Relaxed structures: Mg3V2O8

In Mg3V2O8, one O atom in 16 (site 1 of 3) was replaced by P, S or Se. All runs used one cell of 26 atoms, in which the atoms and the lattice relaxed.

P substituting for O (site 1 of 3) in Mg3V2O8 (Cmce), 1 in 16, spin-polarized, relaxed in r2SCAN:
26
Lattice="-6.1459 0 0 -3.073 5.8494 -0.0764 0 0.1101 -8.544" pbc="T T T"
V -6.146 4.593 -7.623
O -6.146 3.07 -6.775
Mg -4.578 1.766 -6.505
Mg -1.568 1.766 -6.505
P -3.073 5.656 -6.512
O -3.073 0.117 -6.414
O -3.073 2.871 -6.061
V -3.073 4.16 -4.944
Mg -6.146 5.814 -4.381
O -4.77 1.386 -4.325
O -1.376 1.386 -4.325
O -7.734 4.423 -4.124
O -4.558 4.423 -4.124
V -6.146 1.437 -3.328
O -6.146 2.87 -2.367
O -6.146 0.038 -2.197
O -3.073 0.076 -2.166
Mg -7.647 4.273 -2.125
Mg -4.644 4.273 -2.125
O -3.073 2.96 -1.964
V -3.073 1.485 -1.089
Mg -6.146 0.39 -0.297
O -4.445 1.483 -0.077
O -1.701 1.483 -0.077
O -7.507 4.574 -0.099
O -4.784 4.574 -0.099

P substituting for O (site 1 of 3) in Mg3V2O8 (Cmce), 1 in 16, spin-polarized, relaxed in PBEsol:
26
Lattice="-6.1193 0 0 -3.0597 5.8697 -0.0797 0 0.1152 -8.5463" pbc="T T T"
V -6.119 4.622 -7.629
O -6.119 3.1 -6.786
Mg -4.571 1.789 -6.5
Mg -1.548 1.789 -6.5
P -3.06 5.673 -6.535
O -3.06 0.125 -6.414
O -3.06 2.867 -6.03
V -3.06 4.194 -4.952
Mg -6.119 5.854 -4.385
O -4.75 1.382 -4.326
O -1.37 1.382 -4.326
O -7.689 4.44 -4.142
O -4.549 4.44 -4.142
V -6.119 1.432 -3.323
O -6.119 2.874 -2.37
O -3.06 5.894 -2.285
O -3.06 0.076 -2.163
Mg -7.615 4.284 -2.133
Mg -4.624 4.284 -2.133
O -3.06 2.965 -1.965
V -3.06 1.488 -1.088
Mg -6.119 0.377 -0.301
O -4.429 1.489 -0.074
O -1.69 1.489 -0.074
O -7.483 4.602 -0.098
O -4.755 4.602 -0.098

S substituting for O (site 1 of 3) in Mg3V2O8 (Cmce), 1 in 16, relaxed in r2SCAN:
26
Lattice="-6.1076 0 0 -3.0538 5.8392 -0.0326 0 0.0473 -8.5554" pbc="T T T"
V -6.108 4.536 -7.613
O -6.108 3.033 -6.746
Mg -4.553 1.72 -6.486
Mg -1.554 1.72 -6.486
S -3.054 5.729 -6.493
O -3.054 0.071 -6.423
O -3.054 2.834 -6.018
V -3.054 4.203 -5.004
O -4.726 1.374 -4.263
O -1.381 1.374 -4.263
Mg -6.108 5.86 -4.329
O -7.712 4.4 -4.154
O -4.503 4.4 -4.154
V -6.108 1.42 -3.283
O -6.108 2.873 -2.354
O -3.054 0.041 -2.181
O -3.054 5.83 -2.217
Mg -7.602 4.246 -2.115
Mg -4.614 4.246 -2.115
O -3.054 2.929 -1.934
V -3.054 1.444 -1.072
Mg -6.108 0.189 -0.251
O -4.427 1.43 -0.064
O -1.681 1.43 -0.064
O -7.459 4.537 -0.086
O -4.756 4.537 -0.086

S substituting for O (site 1 of 3) in Mg3V2O8 (Cmce), 1 in 16, relaxed in PBEsol:
26
Lattice="-6.1125 0 0 -3.0562 5.8353 -0.0332 0 0.0482 -8.5561" pbc="T T T"
V -6.112 4.54 -7.613
O -6.112 3.032 -6.753
Mg -4.56 1.72 -6.484
Mg -1.553 1.72 -6.484
S -3.056 5.72 -6.497
O -3.056 0.074 -6.422
O -3.056 2.834 -6.011
V -3.056 4.206 -5.001
O -4.734 1.366 -4.271
O -1.379 1.366 -4.271
Mg -6.112 5.854 -4.333
O -7.715 4.398 -4.155
O -4.51 4.398 -4.155
V -6.112 1.413 -3.287
O -6.112 2.867 -2.359
O -3.056 0.04 -2.181
O -3.056 5.821 -2.223
Mg -7.608 4.241 -2.113
Mg -4.617 4.241 -2.113
O -3.056 2.925 -1.932
V -3.056 1.439 -1.071
Mg -6.112 0.203 -0.254
O -4.429 1.431 -0.062
O -1.683 1.431 -0.062
O -7.467 4.542 -0.082
O -4.758 4.542 -0.082

S substituting for O (site 1 of 3) in Mg3V2O8 (Cmce), 1 in 16, relaxed in HSE06:
26
Lattice="-6.1232 0 0 -3.0616 5.8337 -0.0378 0 0.055 -8.5588" pbc="T T T"
V -6.123 4.537 -7.623
O -6.123 3.036 -6.771
Mg -4.564 1.724 -6.495
Mg -1.559 1.724 -6.495
S -3.062 5.733 -6.51
O -3.062 0.065 -6.425
O -3.062 2.833 -6.001
V -3.062 4.209 -5.014
Mg -3.062 0.035 -4.299
O -4.755 1.367 -4.252
O -1.368 1.367 -4.252
O -7.757 4.4 -4.162
O -4.489 4.4 -4.162
V -6.123 1.42 -3.283
O -6.123 2.873 -2.375
O -3.062 0.053 -2.184
O -3.062 5.838 -2.218
Mg -7.621 4.241 -2.115
Mg -4.625 4.241 -2.115
O -3.062 2.924 -1.918
V -3.062 1.443 -1.075
Mg -6.123 0.21 -0.254
O -4.422 1.424 -0.075
O -1.701 1.424 -0.075
O -7.458 4.531 -0.085
O -4.788 4.531 -0.085

Se substituting for O (site 1 of 3) in Mg3V2O8 (Cmce), 1 in 16, relaxed in r2SCAN:
26
Lattice="-6.1532 0 0 -3.0766 5.86 -0.0533 0 0.0776 -8.63" pbc="T T T"
V -6.153 4.58 -7.716
O -6.153 3.062 -6.85
Mg -4.586 1.769 -6.56
Mg -1.567 1.769 -6.56
Se -3.077 5.684 -6.608
O -3.077 0.091 -6.499
O -3.077 2.8 -5.987
V -3.077 4.177 -4.978
Mg -6.153 5.889 -4.394
O -4.773 1.376 -4.3
O -1.38 1.376 -4.3
O -7.761 4.417 -4.164
O -4.545 4.417 -4.164
V -6.153 1.434 -3.323
O -6.153 2.884 -2.379
O -3.077 5.866 -2.272
O -3.077 0.073 -2.197
Mg -7.653 4.266 -2.136
Mg -4.653 4.266 -2.136
O -3.077 2.952 -1.96
V -3.077 1.47 -1.094
Mg -6.153 0.328 -0.323
O -4.449 1.462 -0.077
O -1.704 1.462 -0.077
O -7.49 4.563 -0.127
O -4.816 4.563 -0.127

Se substituting for O (site 1 of 3) in Mg3V2O8 (Cmce), 1 in 16, relaxed in PBEsol:
26
Lattice="-6.1603 0 0 -3.0802 5.8562 -0.0547 0 0.0797 -8.6227" pbc="T T T"
V -6.16 4.582 -7.708
O -6.16 3.059 -6.851
Se -3.08 5.668 -6.615
O -3.08 0.093 -6.489
Mg -4.595 1.769 -6.546
Mg -1.565 1.769 -6.546
O -3.08 2.799 -5.97
V -3.08 4.182 -4.97
Mg -6.16 5.881 -4.396
O -4.784 1.367 -4.309
O -1.377 1.367 -4.309
O -7.765 4.416 -4.162
O -4.555 4.416 -4.162
V -6.16 1.426 -3.326
O -6.16 2.876 -2.381
O -3.08 5.858 -2.278
O -3.08 0.073 -2.195
Mg -7.663 4.262 -2.132
Mg -4.658 4.262 -2.132
O -3.08 2.949 -1.96
V -3.08 1.467 -1.091
Mg -6.16 0.357 -0.331
O -4.452 1.467 -0.074
O -1.708 1.467 -0.074
O -7.501 4.569 -0.12
O -4.82 4.569 -0.12
